Relaxed structures: Mo5RuPtAl

In Mo5RuPtAl, one Pt atom in 4 was replaced by Ni, Pd or Ag. All runs used one cell of 32 atoms, in which the atoms and the lattice relaxed.

Mo5RuPtAl (Pmm2), relaxed in r2SCAN+rVV10:
{"group": "Pmm2", "cell": {"a": 4.908, "b": 4.934, "c": 4.953}, "sites": [["Al", "1a", 0, 0, 0.9929], ["Mo", "1c", 0.5, 0, 0.2528], ["Mo", "2f", 0.2452, 0.5, 0.997], ["Mo", "2g", 0, 0.244, 0.4929], ["Pt", "1d", 0.5, 0.5, 0.5066], ["Ru", "1c", 0.5, 0, 0.7677]]}

Mo5RuPtAl (Pmm2), relaxed in HSE06:
{"group": "Pmm2", "cell": {"a": 4.896, "b": 4.918, "c": 4.94}, "sites": [["Al", "1a", 0, 0, 0.9922], ["Mo", "1c", 0.5, 0, 0.2523], ["Mo", "2f", 0.2436, 0.5, 0.9966], ["Mo", "2g", 0, 0.2431, 0.4915], ["Pt", "1d", 0.5, 0.5, 0.5085], ["Ru", "1c", 0.5, 0, 0.7708]]}

Mo5RuPtAl (Pmm2), relaxed in HSE12s:
{"group": "Pmm2", "cell": {"a": 4.886, "b": 4.905, "c": 4.928}, "sites": [["Al", "1a", 0, 0, 0.992], ["Mo", "1c", 0.5, 0, 0.252], ["Mo", "2f", 0.243, 0.5, 0.9965], ["Mo", "2g", 0, 0.2429, 0.4913], ["Pt", "1d", 0.5, 0.5, 0.5087], ["Ru", "1c", 0.5, 0, 0.7717]]}

Ni substituting for Pt in Mo5RuPtAl (Pmm2), 1 in 4, relaxed in r2SCAN:
{"group": "Imm2", "cell": {"a": 9.805, "b": 9.86, "c": 9.897}, "sites": [["Al", "8e", 0.25, 0.25, 0.7464], ["Mo", "4c", 0.1259, 0, 0.2527], ["Mo", "4c", 0.1261, 0, 0.7446], ["Mo", "4c", 0.1275, 0.5, 0.7484], ["Mo", "4c", 0.1275, 0.5, 0.2489], ["Mo", "4d", 0, 0.2471, 0.3777], ["Mo", "4d", 0, 0.2504, 0.8762], ["Mo", "8e", 0.2456, 0.1264, 0.4968], ["Mo", "8e", 0.2499, 0.1282, 0.9964], ["Ni", "2a", 0, 0, 0.5032], ["Pt", "2a", 0, 0, 0.0036], ["Pt", "2b", 0, 0.5, 0.0032], ["Pt", "2b", 0, 0.5, 0.5033], ["Ru", "4d", 0, 0.2437, 0.6315], ["Ru", "4d", 0, 0.2494, 0.1341]]}

Ni substituting for Pt in Mo5RuPtAl (Pmm2), 1 in 4, relaxed in PBEsol:
{"group": "Imm2", "cell": {"a": 9.753, "b": 9.807, "c": 9.845}, "sites": [["Al", "8e", 0.25, 0.25, 0.7466], ["Mo", "4c", 0.1257, 0, 0.2527], ["Mo", "4c", 0.1259, 0, 0.745], ["Mo", "4c", 0.1272, 0.5, 0.7486], ["Mo", "4c", 0.1273, 0.5, 0.249], ["Mo", "4d", 0, 0.2472, 0.3778], ["Mo", "4d", 0, 0.2504, 0.8763], ["Mo", "8e", 0.2456, 0.1259, 0.497], ["Mo", "8e", 0.2499, 0.1278, 0.9967], ["Ni", "2a", 0, 0, 0.5027], ["Pt", "2a", 0, 0, 0.0031], ["Pt", "2b", 0, 0.5, 0.0029], ["Pt", "2b", 0, 0.5, 0.5028], ["Ru", "4d", 0, 0.244, 0.6309], ["Ru", "4d", 0, 0.2494, 0.1333]]}

Ni substituting for Pt in Mo5RuPtAl (Pmm2), 1 in 4, relaxed in r2SCAN+rVV10:
{"group": "Imm2", "cell": {"a": 9.782, "b": 9.835, "c": 9.872}, "sites": [["Al", "8e", 0.25, 0.25, 0.7465], ["Mo", "4c", 0.1258, 0, 0.2527], ["Mo", "4c", 0.126, 0, 0.7448], ["Mo", "4c", 0.1274, 0.5, 0.7484], ["Mo", "4c", 0.1275, 0.5, 0.2489], ["Mo", "4d", 0, 0.2471, 0.3777], ["Mo", "4d", 0, 0.2504, 0.8762], ["Mo", "8e", 0.2457, 0.1263, 0.4969], ["Mo", "8e", 0.2498, 0.1281, 0.9965], ["Ni", "2a", 0, 0, 0.5032], ["Pt", "2a", 0, 0, 0.0036], ["Pt", "2b", 0, 0.5, 0.0032], ["Pt", "2b", 0, 0.5, 0.5032], ["Ru", "4d", 0, 0.244, 0.6313], ["Ru", "4d", 0, 0.2495, 0.1338]]}

Ni substituting for Pt in Mo5RuPtAl (Pmm2), 1 in 4, relaxed in HSE06:
{"group": "Imm2", "cell": {"a": 9.756, "b": 9.804, "c": 9.847}, "sites": [["Al", "8e", 0.2499, 0.2501, 0.7461], ["Mo", "4c", 0.1262, 0, 0.2528], ["Mo", "4c", 0.1267, 0, 0.7446], ["Mo", "4c", 0.1279, 0.5, 0.7484], ["Mo", "4c", 0.128, 0.5, 0.2489], ["Mo", "4d", 0, 0.2473, 0.3773], ["Mo", "4d", 0, 0.2502, 0.8759], ["Mo", "8e", 0.246, 0.1267, 0.4962], ["Mo", "8e", 0.25, 0.1286, 0.9959], ["Ni", "2a", 0, 0, 0.5043], ["Pt", "2a", 0, 0, 0.0045], ["Pt", "2b", 0, 0.5, 0.0038], ["Pt", "2b", 0, 0.5, 0.5043], ["Ru", "4d", 0, 0.2444, 0.6323], ["Ru", "4d", 0, 0.249, 0.1351]]}

Ni substituting for Pt in Mo5RuPtAl (Pmm2), 1 in 4, relaxed in HSE12s:
{"group": "Imm2", "cell": {"a": 9.728, "b": 9.792, "c": 9.823}, "sites": [["Al", "8e", 0.25, 0.2501, 0.7458], ["Mo", "4c", 0.1263, 0, 0.2532], ["Mo", "4c", 0.1272, 0, 0.7444], ["Mo", "4c", 0.1283, 0.5, 0.7482], ["Mo", "4c", 0.1286, 0.5, 0.2489], ["Mo", "4d", 0, 0.2472, 0.3772], ["Mo", "4d", 0, 0.2501, 0.8758], ["Mo", "8e", 0.246, 0.1269, 0.496], ["Mo", "8e", 0.25, 0.3713, 0.4957], ["Ni", "2a", 0, 0, 0.5046], ["Pt", "2a", 0, 0, 0.0048], ["Pt", "2b", 0, 0.5, 0.0038], ["Pt", "2b", 0, 0.5, 0.5045], ["Ru", "4d", 0, 0.2449, 0.6327], ["Ru", "4d", 0, 0.2491, 0.1356]]}

Pd substituting for Pt in Mo5RuPtAl (Pmm2), 1 in 4, relaxed in r2SCAN:
{"group": "Imm2", "cell": {"a": 9.833, "b": 9.892, "c": 9.927}, "sites": [["Al", "8e", 0.2499, 0.2499, 0.7463], ["Mo", "4c", 0.1272, 0, 0.249], ["Mo", "4c", 0.1275, 0, 0.7489], ["Mo", "4c", 0.1276, 0.5, 0.7484], ["Mo", "4c", 0.1277, 0.5, 0.2486], ["Mo", "4d", 0, 0.2498, 0.8762], ["Mo", "4d", 0, 0.2501, 0.3765], ["Mo", "8e", 0.2499, 0.3716, 0.4965], ["Mo", "8e", 0.2499, 0.1279, 0.4962], ["Pd", "2a", 0, 0, 0.5032], ["Pt", "2a", 0, 0, 0.0036], ["Pt", "2b", 0, 0.5, 0.0032], ["Pt", "2b", 0, 0.5, 0.5034], ["Ru", "4d", 0, 0.2499, 0.1343], ["Ru", "4d", 0, 0.2502, 0.6336]]}

Pd substituting for Pt in Mo5RuPtAl (Pmm2), 1 in 4, relaxed in PBEsol:
{"group": "Imm2", "cell": {"a": 9.783, "b": 9.835, "c": 9.874}, "sites": [["Al", "8e", 0.2499, 0.2499, 0.7465], ["Mo", "4c", 0.1268, 0, 0.2493], ["Mo", "4c", 0.127, 0, 0.749], ["Mo", "4c", 0.1271, 0.5, 0.7485], ["Mo", "4c", 0.1272, 0.5, 0.2488], ["Mo", "4d", 0, 0.2498, 0.8763], ["Mo", "4d", 0, 0.25, 0.3766], ["Mo", "8e", 0.2498, 0.1273, 0.4966], ["Mo", "8e", 0.2499, 0.3722, 0.4968], ["Pd", "2a", 0, 0, 0.5029], ["Pt", "2a", 0, 0, 0.0032], ["Pt", "2b", 0, 0.5, 0.0027], ["Pt", "2b", 0, 0.5, 0.5028], ["Ru", "4d", 0, 0.2499, 0.1333], ["Ru", "4d", 0, 0.2501, 0.6327]]}

Pd substituting for Pt in Mo5RuPtAl (Pmm2), 1 in 4, relaxed in r2SCAN+rVV10:
{"group": "Imm2", "cell": {"a": 9.811, "b": 9.866, "c": 9.902}, "sites": [["Al", "8e", 0.2499, 0.2499, 0.7463], ["Mo", "4c", 0.1271, 0, 0.2492], ["Mo", "4c", 0.1274, 0, 0.7488], ["Mo", "4c", 0.1275, 0.5, 0.7484], ["Mo", "4c", 0.1275, 0.5, 0.2486], ["Mo", "4d", 0, 0.2498, 0.8762], ["Mo", "4d", 0, 0.2501, 0.3764], ["Mo", "8e", 0.2499, 0.1277, 0.4964], ["Mo", "8e", 0.2499, 0.3718, 0.4965], ["Pd", "2a", 0, 0, 0.5033], ["Pt", "2a", 0, 0, 0.0036], ["Pt", "2b", 0, 0.5, 0.0031], ["Pt", "2b", 0, 0.5, 0.5033], ["Ru", "4d", 0, 0.2499, 0.1339], ["Ru", "4d", 0, 0.2501, 0.6333]]}

Pd substituting for Pt in Mo5RuPtAl (Pmm2), 1 in 4, relaxed in HSE06:
{"group": "Imm2", "cell": {"a": 9.785, "b": 9.836, "c": 9.876}, "sites": [["Al", "8e", 0.2498, 0.2499, 0.7459], ["Mo", "4c", 0.1279, 0, 0.2492], ["Mo", "4c", 0.1282, 0.5, 0.7482], ["Mo", "4c", 0.1285, 0, 0.7488], ["Mo", "4c", 0.1285, 0.5, 0.2484], ["Mo", "4d", 0, 0.2497, 0.876], ["Mo", "4d", 0, 0.25, 0.3761], ["Mo", "8e", 0.2498, 0.3713, 0.4959], ["Mo", "8e", 0.25, 0.3718, 0.9956], ["Pd", "2a", 0, 0, 0.504], ["Pt", "2a", 0, 0, 0.0045], ["Pt", "2b", 0, 0.5, 0.0038], ["Pt", "2b", 0, 0.5, 0.5042], ["Ru", "4d", 0, 0.2499, 0.1354], ["Ru", "4d", 0, 0.2505, 0.6348]]}

Pd substituting for Pt in Mo5RuPtAl (Pmm2), 1 in 4, relaxed in HSE12s:
{"group": "Imm2", "cell": {"a": 9.756, "b": 9.824, "c": 9.854}, "sites": [["Al", "8e", 0.2498, 0.2499, 0.7457], ["Mo", "4c", 0.1283, 0, 0.2492], ["Mo", "4c", 0.1288, 0.5, 0.7481], ["Mo", "4c", 0.129, 0, 0.7489], ["Mo", "4c", 0.129, 0.5, 0.2485], ["Mo", "4d", 0, 0.2497, 0.8759], ["Mo", "4d", 0, 0.25, 0.3761], ["Mo", "8e", 0.2498, 0.3712, 0.4956], ["Mo", "8e", 0.25, 0.1284, 0.4954], ["Pd", "2a", 0, 0, 0.5043], ["Pt", "2a", 0, 0, 0.0046], ["Pt", "2b", 0, 0.5, 0.0038], ["Pt", "2b", 0, 0.5, 0.5043], ["Ru", "4d", 0, 0.2499, 0.136], ["Ru", "4d", 0, 0.2505, 0.6354]]}

Ag substituting for Pt in Mo5RuPtAl (Pmm2), 1 in 4, relaxed in r2SCAN:
{"group": "Imm2", "cell": {"a": 9.841, "b": 9.911, "c": 9.939}, "sites": [["Ag", "2a", 0, 0, 0.5036], ["Al", "8e", 0.2494, 0.2496, 0.7458], ["Mo", "4c", 0.1278, 0, 0.2493], ["Mo", "4c", 0.128, 0.5, 0.7478], ["Mo", "4c", 0.1282, 0.5, 0.2484], ["Mo", "4c", 0.129, 0, 0.7529], ["Mo", "4d", 0, 0.249, 0.876], ["Mo", "4d", 0, 0.2523, 0.375], ["Mo", "8e", 0.2479, 0.3714, 0.9956], ["Mo", "8e", 0.2496, 0.3715, 0.4965], ["Pt", "2a", 0, 0, 0.005], ["Pt", "2b", 0, 0.5, 0.0023], ["Pt", "2b", 0, 0.5, 0.5031], ["Ru", "4d", 0, 0.2499, 0.1345], ["Ru", "4d", 0, 0.2537, 0.6334]]}

Ag substituting for Pt in Mo5RuPtAl (Pmm2), 1 in 4, relaxed in PBEsol:
{"group": "Imm2", "cell": {"a": 9.792, "b": 9.852, "c": 9.886}, "sites": [["Ag", "2a", 0, 0, 0.5031], ["Al", "8e", 0.2494, 0.2496, 0.7461], ["Mo", "4c", 0.1272, 0, 0.2491], ["Mo", "4c", 0.1274, 0.5, 0.2487], ["Mo", "4c", 0.1275, 0.5, 0.748], ["Mo", "4c", 0.1278, 0, 0.7526], ["Mo", "4d", 0, 0.249, 0.8761], ["Mo", "4d", 0, 0.2525, 0.3753], ["Mo", "8e", 0.248, 0.3721, 0.996], ["Mo", "8e", 0.2496, 0.3721, 0.4968], ["Pt", "2a", 0, 0, 0.0045], ["Pt", "2b", 0, 0.5, 0.0021], ["Pt", "2b", 0, 0.5, 0.5028], ["Ru", "4d", 0, 0.25, 0.1336], ["Ru", "4d", 0, 0.2534, 0.6326]]}

Ag substituting for Pt in Mo5RuPtAl (Pmm2), 1 in 4, relaxed in r2SCAN+rVV10:
{"group": "Imm2", "cell": {"a": 9.818, "b": 9.885, "c": 9.916}, "sites": [["Ag", "2a", 0, 0, 0.5035], ["Al", "8e", 0.2494, 0.2496, 0.7459], ["Mo", "4c", 0.1276, 0, 0.2493], ["Mo", "4c", 0.1278, 0.5, 0.7479], ["Mo", "4c", 0.1279, 0.5, 0.2485], ["Mo", "4c", 0.1286, 0, 0.7526], ["Mo", "4d", 0, 0.249, 0.876], ["Mo", "4d", 0, 0.2523, 0.3751], ["Mo", "8e", 0.248, 0.3716, 0.9958], ["Mo", "8e", 0.2496, 0.3717, 0.4966], ["Pt", "2a", 0, 0, 0.0049], ["Pt", "2b", 0, 0.5, 0.0024], ["Pt", "2b", 0, 0.5, 0.5032], ["Ru", "4d", 0, 0.2499, 0.1341], ["Ru", "4d", 0, 0.2533, 0.6331]]}

Ag substituting for Pt in Mo5RuPtAl (Pmm2), 1 in 4, relaxed in HSE06:
{"group": "Imm2", "cell": {"a": 9.788, "b": 9.868, "c": 9.892}, "sites": [["Ag", "2a", 0, 0, 0.5045], ["Al", "8e", 0.2491, 0.2494, 0.7451], ["Mo", "4c", 0.1288, 0, 0.2498], ["Mo", "4c", 0.129, 0.5, 0.7477], ["Mo", "4c", 0.1294, 0.5, 0.2482], ["Mo", "4c", 0.1304, 0, 0.7542], ["Mo", "4d", 0, 0.2485, 0.8758], ["Mo", "4d", 0, 0.2519, 0.3745], ["Mo", "8e", 0.2477, 0.3706, 0.9946], ["Mo", "8e", 0.2492, 0.3709, 0.4959], ["Pt", "2a", 0, 0, 0.0063], ["Pt", "2b", 0, 0.5, 0.0026], ["Pt", "2b", 0, 0.5, 0.5034], ["Ru", "4d", 0, 0.2499, 0.1356], ["Ru", "4d", 0, 0.2552, 0.6345]]}

Ag substituting for Pt in Mo5RuPtAl (Pmm2), 1 in 4, relaxed in HSE12s:
{"group": "Imm2", "cell": {"a": 9.765, "b": 9.848, "c": 9.869}, "sites": [["Ag", "2a", 0, 0, 0.5048], ["Al", "8e", 0.2491, 0.2494, 0.745], ["Mo", "4c", 0.1292, 0, 0.2499], ["Mo", "4c", 0.1294, 0.5, 0.2481], ["Mo", "4c", 0.1294, 0.5, 0.7477], ["Mo", "4c", 0.1306, 0, 0.7543], ["Mo", "4d", 0, 0.2484, 0.8756], ["Mo", "4d", 0, 0.2521, 0.3743], ["Mo", "8e", 0.2476, 0.3704, 0.9945], ["Mo", "8e", 0.2492, 0.3707, 0.4958], ["Pt", "2a", 0, 0, 0.0064], ["Pt", "2b", 0, 0.5, 0.0027], ["Pt", "2b", 0, 0.5, 0.5035], ["Ru", "4d", 0, 0.25, 0.136], ["Ru", "4d", 0, 0.255, 0.635]]}
